Crystal record: NbPt2Cu (P4/mmm)

This crystal was modelled from NbRu2Cu (P4/mmm) by replacing Ru by Pt.

The geometry is from r2SCAN (our DFT code, 500 eV cutoff) under symmetry constraints. Values from the hybrid HSE06 (our DFT code) follow a separate relaxation.

Computing times, on virtual CPUs of a shared AMD EPYC server
Method | k-points | One run
r2SCAN (our DFT code) | 9×9×10 | 35 s on 1 CPU
r2SCAN (VASP) | 9×9×10 | not given
r2SCAN (our DFT code, second run) | 9×9×10 | 16 s on 1 CPU
HISS (our DFT code) | 7×7×8 | 44 s on 2 CPUs
HSE06 (our DFT code) | 7×7×8 | 43 s on 2 CPUs
One run is the wall time to compute the 4-atom cell from scratch, at fixed geometry with those k-points, plus any analysis of its bands, orbitals and charges, which differs between methods.

The plasma energy is the unscreened one, from the bands' slopes on the Fermi surface, which was sampled on a fine grid of its own, and not on the k-mesh. It is not the plasmon's energy, which is shifted by transitions between bands. Among metals that have been measured, Drude fits to optical data mostly come within 10% of such values for simple and noble metals. They are up to about 40% lower for transition metals and their compounds, and lower still for strongly correlated ones. The mean over directions is a root mean square. Spin-orbit coupling can matter with Pt: in tests on metals with 5d elements, it lowered the plasma energy by 5% typically and 17% at most. The product ρλ of resistivity and mean free path follows from the Fermi surface alone, which was sampled on a fine grid of its own, and not on the k-mesh. It assumes one mean free path λ for all electrons, and gives neither ρ nor λ by itself. The smaller it is, the less resistivity a thin film's or wire's surfaces add. As a guide to real films it is rough: among metals that have been measured, fits to resistivity against thickness match it for some, and are larger for most, at times tenfold. The mean over directions is a harmonic one, and can be far from the value in any one direction: here the values in the basal plane and along c differ by a factor of up to 1.7. Spin-orbit coupling can matter with Pt: in tests on W and Pt, it raised ρλ by 10 to 25%. HSE06 tends to make a metal's bands too wide and its moments too large, so a GGA is often nearer to measurement.

data_NbPt2Cu
_symmetry_space_group_name_H-M 'P4/mmm'
_symmetry_Int_Tables_number 123
_cell_length_a 3.943
_cell_length_b 3.943
_cell_length_c 3.859
_cell_angle_alpha 90
_cell_angle_beta 90
_cell_angle_gamma 90
loop_
_atom_site_label
_atom_site_fract_x
_atom_site_fract_y
_atom_site_fract_z
Cu1 0.5 0.5 0
Nb1 0 0 0
Pt1 0 0.5 0.5

At 0 K, PBEsol in our DFT code finds almost no stiffness against one strain, though HSE06 finds no imaginary vibration at the zone centre.

Method | Formation energy (eV/atom) | Volume per atom (Å³) | Drude plasma energy (mean over directions), in eV | Resistivity times mean free path, ρλ (mean over directions), in 10⁻¹⁶ Ω m²
r2SCAN | −0.323 | 15.00 | 5.08 | 7.30
HSE06 | −0.362 | 14.92 | n/a | n/a

It has no band gap in r2SCAN, and the states at the Fermi level are mainly Nb d and Pt d. It has none in HISS or HSE06 either. The machine-learned potential MACE-MPA-0 has no result, as it relaxes the crystal to another structure.